Relaxed structures: LiYbCu2P2

One point defect at a time was put into LiYbCu2P2: P-on-Cu antisite; Yb vacancy. The perfect cell has 24 atoms. Its lattice was held, and the atoms relaxed.

A neutral P-on-Cu antisite in LiYbCu2P2 (P-3m1), 24-atom cell, relaxed in r2SCAN:
24
Lattice="-1.9767 -3.4237 -6.5329 1.9767 3.4237 -6.5329 7.9068 0 0" pbc="T T T"
Yb 0.022 0 -9.763
Yb 3.935 0.011 -9.769
P 5.929 -1.14 -8.182
P 1.98 -1.13 -8.084
P 3.945 2.274 -8.084
P 7.921 2.274 -7.985
Cu 0.008 -2.287 -7.709
Cu 3.945 -2.291 -7.748
Cu 5.933 1.153 -7.748
Cu 1.981 1.138 -7.421
Li 5.922 -3.201 -6.523
Li 4.149 -0.113 -6.543
Li 7.71 -0.104 -6.523
Cu 1.98 -1.086 -5.566
Cu 3.907 2.252 -5.566
Cu 7.954 2.255 -5.537
P 0.076 -2.326 -5.055
P 3.889 -2.319 -5.033
P 5.93 1.215 -5.033
P 5.905 -1.127 -4.882
P 1.978 1.14 -4.933
Yb 0.011 -0.02 -3.23
Yb 3.934 0.011 -3.245
Li 3.959 -0.003 -0.094

A neutral P-on-Cu antisite in LiYbCu2P2 (P-3m1), 24-atom cell, relaxed in PBEsol:
24
Lattice="-1.9632 -3.4004 -6.4047 1.9632 3.4004 -6.4047 7.853 0 0" pbc="T T T"
Yb 0.015 0.002 -9.58
Yb 3.912 0.008 -9.579
P 5.886 -1.131 -8.007
P 1.965 -1.124 -7.948
P 3.919 2.261 -7.948
P 7.865 2.26 -7.868
Cu 3.916 -2.276 -7.553
Cu 5.892 1.147 -7.553
Cu 0.008 -2.272 -7.54
Cu 1.966 1.132 -7.304
Li 5.885 -3.218 -6.395
Li 4.092 -0.095 -6.408
Li 7.692 -0.087 -6.395
Cu 1.965 -1.08 -5.447
Cu 3.881 2.239 -5.447
Cu 7.897 2.241 -5.412
P 0.075 -2.311 -4.952
P 3.849 -2.313 -4.937
P 5.891 1.223 -4.937
P 5.883 -1.13 -4.813
P 1.963 1.133 -4.833
Yb 0.006 -0.014 -3.175
Yb 3.919 0.004 -3.197
Li 3.928 -0.001 -0.081

A neutral Yb vacancy in LiYbCu2P2 (P-3m1), 24-atom cell, relaxed in r2SCAN:
23
Lattice="-1.9767 -3.4237 -6.5329 1.9767 3.4237 -6.5329 7.9068 0 0" pbc="T T T"
Li 0.039 -0.029 -12.91
Yb 3.939 0.003 -9.783
P 3.945 2.281 -8.113
P 5.904 -1.157 -8.007
P 1.972 -1.145 -8.021
P 7.902 2.303 -8.007
Cu 5.949 1.124 -7.882
Cu -0.008 -2.281 -7.599
Cu 1.966 1.138 -7.599
Cu 3.927 -2.273 -7.442
Li 7.839 0.033 -6.658
Li 4.013 0.133 -6.517
Li 5.839 3.296 -6.517
Cu 1.973 -1.145 -5.592
Cu 5.907 -1.138 -5.437
Cu 7.888 2.291 -5.437
Cu 3.903 2.305 -5.148
P -0.005 -2.262 -5.026
P 3.928 -2.274 -5.012
P 1.951 1.125 -5.026
P 5.908 1.148 -4.922
Yb 3.939 0.002 -3.25
Yb 7.891 0.003 -3.251

A neutral Yb vacancy in LiYbCu2P2 (P-3m1), 24-atom cell, relaxed in PBEsol:
23
Lattice="-1.9632 -3.4004 -6.4047 1.9632 3.4004 -6.4047 7.853 0 0" pbc="T T T"
Li 0.012 -0.013 -12.682
Yb 3.912 0.003 -9.591
P 1.956 -1.135 -7.879
P 5.869 -1.141 -7.876
P 3.915 2.267 -7.922
P 7.843 2.279 -7.876
Cu 5.893 1.126 -7.582
Cu -0.013 -2.262 -7.452
Cu 1.947 1.133 -7.452
Cu 3.91 -2.263 -7.344
Li 7.812 0.018 -6.501
Li 3.946 0.064 -6.388
Li 5.838 3.342 -6.388
Cu 1.95 -1.132 -5.434
Cu 5.873 -1.133 -5.327
Cu 7.839 2.272 -5.327
Cu 3.893 2.28 -5.192
P -0.009 -2.255 -4.903
P 3.904 -2.26 -4.902
P 1.943 1.126 -4.903
P 5.871 1.138 -4.856
Yb 3.912 0.002 -3.187
Yb 7.838 0.002 -3.187
